Monoclinic TiVCr2N4 from first principles

This crystal was modelled from TiVCr2N4 (Pmmm; itself made from TiN by substitution) by rearranging the Ti and V atoms into a pattern of space group Pm. The last r2SCAN run on this cell left a force of 0.10 eV/Å, so it isn't at rest in the electronic state that this run found.

How was it computed?
VASP relaxed the cell in r2SCAN, with PBE PAW potentials (N, Ti_sv, V_sv, Cr), a 520 eV cutoff, Gaussian smearing of 0.1 eV. A copy was also relaxed with PBEsol (VASP).

Computing times, on virtual CPUs of a shared Intel Xeon server
Method | k-points | One run
r2SCAN (VASP) | 6×5×4 | 23 min on 16 CPUs
PBEsol (VASP) | 6×5×4 | 4.7 min on 16 CPUs
OFR2 (VASP) | 6×5×4 | 31 min on 16 CPUs
HSE06 (VASP) | 3×3×2 | 61 min on 16 CPUs
One run is the wall time to compute the 24-atom cell from scratch, at fixed geometry with those k-points, plus any analysis of its bands, orbitals and charges, which differs between methods.

r2SCAN tends to overstate a metal's moments. The density of states is a broadened average over interpolated bands, and can be 20% or more from the value at the Fermi level itself. Bulk TiVCr2N4 (Pm order) was computed with parallel spins. At its relaxed geometry under PBEsol, one antiparallel start ends about 25 meV per magnetic atom higher, and no other order was tried. That test may not hold for r2SCAN, which finds much larger moments.

Where are the atoms?
The crystal is monoclinic, Pm (No. 6), with a = 5.130 Å, b = 5.934 Å, c = 7.254 Å, β = 90.0°. Its sites are N 2c (0.667, 0.250, 0.833), 2c (0.002, 0.248, 0.498), 2c (0.331, 0.247, 0.168), 1b (0.836, 1/2, 0.168), 1b (0.167, 1/2, 0.834), 1b (0.497, 1/2, 0.498), 1a (0.834, 0, 0.168), 1a (0.163, 0, 0.832), 1a (0.502, 0, 0.501); Ti 1b (0.494, 1/2, 0.002), 1b (0.835, 1/2, 0.666), 1a (0.502, 0, 0.999); V 1b (0.172, 1/2, 0.329), 1a (0.835, 0, 0.665), 1a (0.161, 0, 0.338); Cr 2c (0.998, 0.250, 0.000), 2c (0.336, 0.250, 0.668), 2c (0.666, 0.250, 0.333).

What does the calculation predict?
Method | Formation energy (eV/atom) | Spin moment per atom (μB) | Volume per atom (Å³) | Density of states within 0.4 eV of E_F (states/eV per atom)
r2SCAN | −1.169 | 0.87 | 9.20 | 0.51
PBEsol | −1.067 | 0.35 | 8.60 | 0.56

It has no band gap in r2SCAN, and the states at the Fermi level are mainly V d and Cr d. With 8×7×6 k-points in place of 6×5×4, r2SCAN gives a density of states within 0.4 eV of E_F of 0.46 states/eV per atom. PBEsol+DMFT in the program w2dynamics has no result, as it moved more charge than its fixed density allows.

What is known of its stability?
At 0 K, the machine-learned potential MACE-MPA-0 finds it unstable, with imaginary vibration at the zone centre (down to 64i cm⁻¹). In r2SCAN another ordering, of space group P2/m, lies 6 meV/atom lower.